Relaxed structures: Mg2Pt3Si

One point defect at a time was put into Mg2Pt3Si: Mg vacancy; Pt-on-Mg antisite; Mg-on-Si antisite. The perfect cell has 24 atoms. Its lattice was held, and the atoms relaxed.

Mg2Pt3Si (R-3m), relaxed in vdW-DF3-opt2 (Quantum ESPRESSO):
{"group": "R-3m", "cell": {"a": 5.445, "c": 11.294}, "sites": [["Mg", "6c", 0, 0, 0.3737], ["Pt", "9d", 0, 0.5, 0.5], ["Si", "3a", 0, 0, 0]]}

A neutral Mg vacancy in Mg2Pt3Si (R-3m), 24-atom cell, relaxed in r2SCAN (VASP):
{"group": "R3m", "cell": {"a": 10.868, "c": 11.275}, "sites": [["Mg", "3a", 0, 0, 0.5781], ["Mg", "9b", 0.0026, 0.5013, 0.3763], ["Mg", "9b", 0.1777, 0.3555, 0.9658], ["Pt", "9b", 0.0828, 0.1656, 0.1623], ["Pt", "9b", 0.1643, 0.0821, 0.8294], ["Pt", "18c", 0.0004, 0.2556, 0.5064], ["Si", "3a", 0, 0, 0.9972], ["Si", "9b", 0.0074, 0.5037, 0.0036]]}

A neutral Mg vacancy in Mg2Pt3Si (R-3m), 24-atom cell, relaxed in PBEsol (Quantum ESPRESSO):
{"group": "R3m", "cell": {"a": 10.806, "c": 11.276}, "sites": [["Mg", "3a", 0, 0, 0.5833], ["Mg", "9b", 0.0019, 0.5009, 0.3765], ["Mg", "9b", 0.1759, 0.3517, 0.9647], ["Pt", "9b", 0.0827, 0.1653, 0.1627], ["Pt", "9b", 0.1646, 0.0823, 0.8288], ["Pt", "18c", 0.0002, 0.2551, 0.5063], ["Si", "3a", 0, 0, 0.9967], ["Si", "9b", 0.0089, 0.5045, 0.0035]]}

A neutral Mg vacancy in Mg2Pt3Si (R-3m), 24-atom cell, relaxed in vdW-DF3-opt2 (Quantum ESPRESSO):
{"group": "R3m", "cell": {"a": 10.89, "c": 11.294}, "sites": [["Mg", "3a", 0, 0, 0.5809], ["Mg", "9b", 0.0021, 0.5011, 0.3766], ["Mg", "9b", 0.177, 0.354, 0.9654], ["Pt", "9b", 0.0827, 0.1654, 0.1619], ["Pt", "9b", 0.1645, 0.0822, 0.8278], ["Pt", "18c", 0.0001, 0.2554, 0.507], ["Si", "3a", 0, 0, 0.9959], ["Si", "9b", 0.0103, 0.5051, 0.0039]]}

A neutral Pt-on-Mg antisite in Mg2Pt3Si (R-3m), 24-atom cell, relaxed in r2SCAN (VASP):
{"group": "R3m", "cell": {"a": 10.868, "c": 11.275}, "sites": [["Mg", "3a", 0, 0, 0.6098], ["Mg", "9b", 0.1675, 0.335, 0.7097], ["Mg", "9b", 0.1753, 0.3505, 0.9647], ["Pt", "3a", 0, 0, 0.3741], ["Pt", "9b", 0.0826, 0.1652, 0.151], ["Pt", "9b", 0.1664, 0.0832, 0.8208], ["Pt", "18c", 0.0784, 0.4105, 0.179], ["Si", "3a", 0, 0, 0.9856], ["Si", "9b", 0.0329, 0.5164, 0.006]]}

A neutral Pt-on-Mg antisite in Mg2Pt3Si (R-3m), 24-atom cell, relaxed in PBEsol (Quantum ESPRESSO):
{"group": "R3m", "cell": {"a": 10.806, "c": 11.276}, "sites": [["Mg", "3a", 0, 0, 0.6106], ["Mg", "9b", 0.1674, 0.3347, 0.7098], ["Mg", "9b", 0.1737, 0.3473, 0.9633], ["Pt", "3a", 0, 0, 0.3737], ["Pt", "9b", 0.0825, 0.1651, 0.1533], ["Pt", "9b", 0.1668, 0.0834, 0.8222], ["Pt", "18c", 0.0797, 0.4118, 0.1778], ["Si", "3a", 0, 0, 0.9869], ["Si", "9b", 0.031, 0.5155, 0.0054]]}

A neutral Pt-on-Mg antisite in Mg2Pt3Si (R-3m), 24-atom cell, relaxed in vdW-DF3-opt2 (Quantum ESPRESSO):
{"group": "R3m", "cell": {"a": 10.89, "c": 11.294}, "sites": [["Mg", "3a", 0, 0, 0.6093], ["Mg", "9b", 0.1674, 0.3348, 0.7103], ["Mg", "9b", 0.1745, 0.3489, 0.9642], ["Pt", "3a", 0, 0, 0.3735], ["Pt", "9b", 0.0825, 0.1651, 0.1498], ["Pt", "9b", 0.1669, 0.0834, 0.8192], ["Pt", "18c", 0.0783, 0.41, 0.1804], ["Si", "3a", 0, 0, 0.9837], ["Si", "9b", 0.0369, 0.5184, 0.0068]]}

A neutral Mg-on-Si antisite in Mg2Pt3Si (R-3m), 24-atom cell, relaxed in r2SCAN (VASP):
{"group": "R-3m", "cell": {"a": 10.868, "c": 11.275}, "sites": [["Mg", "3a", 0, 0, 0], ["Mg", "6c", 0, 0, 0.3778], ["Mg", "18h", 0.0004, 0.5002, 0.6268], ["Pt", "18g", 0, 0.2506, 0.5], ["Pt", "18h", 0.083, 0.1659, 0.1773], ["Si", "9e", 0, 0.5, 0]]}

A neutral Mg-on-Si antisite in Mg2Pt3Si (R-3m), 24-atom cell, relaxed in PBEsol (Quantum ESPRESSO):
{"group": "R-3m", "cell": {"a": 10.806, "c": 11.276}, "sites": [["Mg", "3a", 0, 0, 0], ["Mg", "6c", 0, 0, 0.3785], ["Mg", "18h", 0.0005, 0.5002, 0.6263], ["Pt", "18g", 0, 0.2507, 0.5], ["Pt", "18h", 0.0829, 0.1659, 0.1777], ["Si", "9e", 0, 0.5, 0]]}

A neutral Mg-on-Si antisite in Mg2Pt3Si (R-3m), 24-atom cell, relaxed in vdW-DF3-opt2 (Quantum ESPRESSO):
{"group": "R-3m", "cell": {"a": 10.89, "c": 11.294}, "sites": [["Mg", "3a", 0, 0, 0], ["Mg", "6c", 0, 0, 0.3781], ["Mg", "18h", 0.0006, 0.5003, 0.6266], ["Pt", "18g", 0, 0.2506, 0.5], ["Pt", "18h", 0.0829, 0.1659, 0.1773], ["Si", "9e", 0, 0.5, 0]]}
